Relaxed structures: Si13C3

One point defect at a time was put into Si13C3: Si vacancy (site 4 of 13); Si interstitial; Cu interstitial. The perfect cell has 32 atoms. Its lattice was held, and the atoms relaxed.

A neutral Si vacancy (site 4 of 13) in Si13C3 (Pm), 32-atom cell, relaxed in PBE:
31
Lattice="0 -7.0822 0 6.1835 -3.5411 0.0002 0.0004 3.5411 11.9367" pbc="T T T"
Si 5.145 -8.853 0.386
Si 5.383 -5.312 0.365
Si 2.066 -7.153 0.931
Si 2.066 -3.47 0.931
Si 5.159 -8.853 2.684
Si 5.186 -5.312 2.664
C 2.098 -7.081 2.886
C 2.098 -3.542 2.886
Si 1.206 -5.312 3.488
Si 1.203 -1.771 3.532
Si 3.922 -7.071 3.558
Si 3.922 -3.553 3.558
C 1.064 -5.312 5.387
C 4.061 -7.068 5.483
C 4.061 -3.555 5.483
C 1.067 -1.771 5.456
Si 5.129 -5.312 6.038
Si 5.134 -1.771 6.017
Si 2.016 -3.567 6.086
Si 2.016 0.026 6.086
Si 5.176 -5.312 8.447
Si 1.785 -3.934 8.442
Si 5.453 -1.771 8.389
Si 1.785 0.393 8.442
Si 3.998 -3.491 9.203
Si 3.998 -0.05 9.203
Si 1.139 -1.771 9.324
Si 1.348 1.771 11.419
Si 4.01 -3.47 11.554
Si 4.01 -0.071 11.554
Si 1.174 -1.771 11.724

A neutral Si interstitial in Si13C3 (Pm), 32-atom cell, relaxed in PBE:
33
Lattice="0 -7.0822 0 6.1835 -3.5411 0.0002 0.0004 3.5411 11.9367" pbc="T T T"
Si 5.08 -8.915 0.364
Si 5.08 -5.249 0.364
Si 2.054 -7.082 0.879
Si 1.973 -3.541 1.28
Si 5.188 -8.875 2.672
Si 5.188 -5.289 2.672
C 2.109 -7.082 2.85
C 2.109 -3.541 3.131
Si 3.959 -7.082 3.471
Si 1.23 -5.339 3.512
Si 1.23 -1.743 3.512
Si 3.977 -3.541 3.581
C 4.101 -7.082 5.406
C 1.094 -5.352 5.412
C 1.094 -1.73 5.412
C 4.133 -3.541 5.477
Si 5.168 -5.285 5.949
Si 2.083 -3.541 5.947
Si 5.168 -1.797 5.949
Si 2.077 0 5.963
Si 5.23 -5.287 8.321
Si 2.026 -3.541 8.284
Si 5.23 -1.795 8.321
Si 2.061 0 8.283
Si 4.081 -3.541 9.211
Si 4.136 0 9.205
Si 1.103 -1.755 9.367
Si 1.103 1.755 9.367
Si 6.042 -7.082 10.741
Si 3.997 -3.541 11.534
Si 3.6 0 11.558
Si 1.189 -1.626 11.765
Si 1.189 1.626 11.765

A neutral Cu interstitial in Si13C3 (Pm), 32-atom cell, relaxed in PBE:
33
Lattice="0 -7.0822 0 6.1835 -3.5411 0.0002 0.0004 3.5411 11.9367" pbc="T T T"
Si 5.073 -5.312 0.52
Si 5.239 -8.853 0.575
Si 2.097 -7.114 0.971
Si 2.097 -3.509 0.971
Si 5.196 -5.312 2.838
Si 5.282 -8.853 2.865
C 2.159 -7.103 2.909
C 2.159 -3.52 2.909
Si 1.37 -5.312 3.544
Si 1.29 -1.771 3.527
Si 3.979 -7.11 3.609
Si 3.979 -3.513 3.609
C 1.625 -5.312 5.374
C 1.214 -1.771 5.449
C 4.064 -7.126 5.539
C 4.064 -3.497 5.539
Si 5.211 -5.312 5.967
Si 2.188 -3.543 6.017
Si 2.188 0.002 6.017
Si 4.573 -1.771 6.222
Cu 0.531 1.771 7.019
Si 5.292 -5.312 8.372
Si 1.967 -3.591 8.39
Si 1.967 0.05 8.39
Si 4.879 -1.771 8.588
Si 4.012 -3.713 9.353
Si 1.127 -1.771 9.443
Si 4.012 0.172 9.353
Si 0.874 1.771 9.476
Si 4.028 -3.612 11.677
Si 4.028 0.071 11.677
Si 1.188 -1.771 11.815
Si 1.052 1.771 11.851
